Relaxed structures: Au2SnBi2

In Au2SnBi2, a fraction x of the Sn atoms was replaced by Si. Every composition used one cell of 10 atoms with 2 of these sites, and the atoms and the lattice relaxed.

Au2SnBi2 (P21/m), relaxed in PBEsol (our DFT code):
{"group": "P2_1/m", "cell": {"a": 5.727, "b": 4.317, "c": 10.52, "beta": 91.23}, "sites": [["Au", "2e", 0.1668, 0.75, 0.4873], ["Au", "2e", 0.229, 0.75, 0.8682], ["Bi", "2e", 0.2546, 0.25, 0.0495], ["Bi", "2e", 0.4162, 0.25, 0.3544], ["Sn", "2e", 0.1614, 0.25, 0.7034]]}

Au2SnBi2 (P21/m), relaxed in SG4 (VASP):
{"group": "P2_1/m", "cell": {"a": 5.676, "b": 4.319, "c": 10.502, "beta": 91.15}, "sites": [["Au", "2e", 0.1672, 0.75, 0.4937], ["Au", "2e", 0.2317, 0.75, 0.866], ["Bi", "2e", 0.2547, 0.25, 0.0483], ["Bi", "2e", 0.4061, 0.25, 0.3542], ["Sn", "2e", 0.1582, 0.25, 0.7025]]}

Au2SnBi2 (P21/m), relaxed in r2SCAN (our DFT code):
{"group": "P2_1/m", "cell": {"a": 5.715, "b": 4.332, "c": 10.958, "beta": 90.5}, "sites": [["Au", "2e", 0.1616, 0.75, 0.4659], ["Au", "2e", 0.228, 0.75, 0.8722], ["Bi", "2e", 0.2581, 0.25, 0.0458], ["Bi", "2e", 0.4627, 0.25, 0.3579], ["Sn", "2e", 0.1553, 0.25, 0.7163]]}

Au2SnBi2 (P21/m), relaxed in HSE06 (our DFT code):
{"group": "P2_1/m", "cell": {"a": 5.82, "b": 4.371, "c": 10.53, "beta": 91.25}, "sites": [["Au", "2e", 0.1658, 0.75, 0.4793], ["Au", "2e", 0.2264, 0.75, 0.8696], ["Bi", "2e", 0.2503, 0.25, 0.0474], ["Bi", "2e", 0.4341, 0.25, 0.3522], ["Sn", "2e", 0.1683, 0.25, 0.7042]]}

Au2SnBi2 (P21/m), relaxed in HISS (our DFT code):
{"group": "P2_1/m", "cell": {"a": 5.819, "b": 4.324, "c": 10.643, "beta": 90.56}, "sites": [["Au", "2e", 0.1642, 0.75, 0.4689], ["Au", "2e", 0.228, 0.75, 0.8728], ["Bi", "2e", 0.2509, 0.25, 0.0479], ["Bi", "2e", 0.4603, 0.25, 0.3544], ["Sn", "2e", 0.162, 0.25, 0.7103]]}

Au4SnSiBi4 (Pm), relaxed in SG4 (VASP):
{"group": "Pm", "cell": {"a": 5.678, "b": 4.022, "c": 10.868, "beta": 90.44}, "sites": [["Au", "1a", 0.1187, 0, 0.5509], ["Au", "1a", 0.2968, 0, 0.1322], ["Au", "1b", 0.8151, 0.5, 0.4694], ["Au", "1b", 0.8213, 0.5, 0.8526], ["Bi", "1a", 0.4974, 0, 0.3756], ["Bi", "1a", 0.7881, 0, 0.0461], ["Bi", "1b", 0.3039, 0.5, 0.9431], ["Bi", "1b", 0.4506, 0.5, 0.6522], ["Si", "1a", 0.8394, 0, 0.7162], ["Sn", "1b", 0.0687, 0.5, 0.2617]]}

Au4SnSiBi4 (Pm), relaxed in r2SCAN (our DFT code):
{"group": "Pm", "cell": {"a": 5.674, "b": 4.199, "c": 11.045, "beta": 91.57}, "sites": [["Au", "1a", 0.8113, 0, 0.1478], ["Au", "1a", 0.8238, 0, 0.5398], ["Au", "1b", 0.1217, 0.5, 0.4413], ["Au", "1b", 0.2475, 0.5, 0.8739], ["Bi", "1a", 0.2851, 0, 0.0485], ["Bi", "1a", 0.478, 0, 0.3513], ["Bi", "1b", 0.4963, 0.5, 0.6293], ["Bi", "1b", 0.7653, 0.5, 0.9685], ["Si", "1b", 0.8362, 0.5, 0.2765], ["Sn", "1a", 0.135, 0, 0.723]]}

Au4SnSiBi4 (Pm), relaxed in HSE06 (our DFT code):
{"group": "Pm", "cell": {"a": 5.661, "b": 4.227, "c": 10.973, "beta": 90.89}, "sites": [["Au", "1a", 0.8101, 0, 0.1486], ["Au", "1a", 0.8203, 0, 0.5411], ["Au", "1b", 0.1191, 0.5, 0.4415], ["Au", "1b", 0.2573, 0.5, 0.8718], ["Bi", "1a", 0.2873, 0, 0.0454], ["Bi", "1a", 0.4768, 0, 0.3523], ["Bi", "1b", 0.4924, 0.5, 0.6265], ["Bi", "1b", 0.7732, 0.5, 0.971], ["Si", "1b", 0.8307, 0.5, 0.278], ["Sn", "1a", 0.133, 0, 0.7238]]}

Au4SnSiBi4 (Pm), relaxed in HISS (our DFT code):
{"group": "Pm", "cell": {"a": 5.674, "b": 4.216, "c": 10.949, "beta": 91.01}, "sites": [["Au", "1a", 0.8096, 0, 0.1469], ["Au", "1a", 0.8191, 0, 0.5448], ["Au", "1b", 0.1194, 0.5, 0.4399], ["Au", "1b", 0.2549, 0.5, 0.8724], ["Bi", "1a", 0.2856, 0, 0.0444], ["Bi", "1a", 0.4876, 0, 0.352], ["Bi", "1b", 0.4843, 0.5, 0.6268], ["Bi", "1b", 0.7729, 0.5, 0.9717], ["Si", "1b", 0.831, 0.5, 0.2772], ["Sn", "1a", 0.1355, 0, 0.7239]]}

Au2SiBi2 (P21/m), relaxed in r2SCAN (our DFT code):
{"group": "P2_1/m", "cell": {"a": 5.705, "b": 4.044, "c": 10.924, "beta": 93.79}, "sites": [["Au", "2e", 0.1394, 0.75, 0.4412], ["Au", "2e", 0.2037, 0.75, 0.8578], ["Bi", "2e", 0.2628, 0.25, 0.0436], ["Bi", "2e", 0.4959, 0.75, 0.6406], ["Si", "2e", 0.157, 0.25, 0.723]]}

Au2SiBi2 (P21/m), relaxed in HSE06 (our DFT code):
{"group": "P2_1/m", "cell": {"a": 5.711, "b": 4.088, "c": 10.783, "beta": 93.06}, "sites": [["Au", "2e", 0.1392, 0.75, 0.4393], ["Au", "2e", 0.2095, 0.75, 0.8576], ["Bi", "2e", 0.2591, 0.25, 0.0413], ["Bi", "2e", 0.4941, 0.75, 0.6382], ["Si", "2e", 0.1625, 0.25, 0.7227]]}
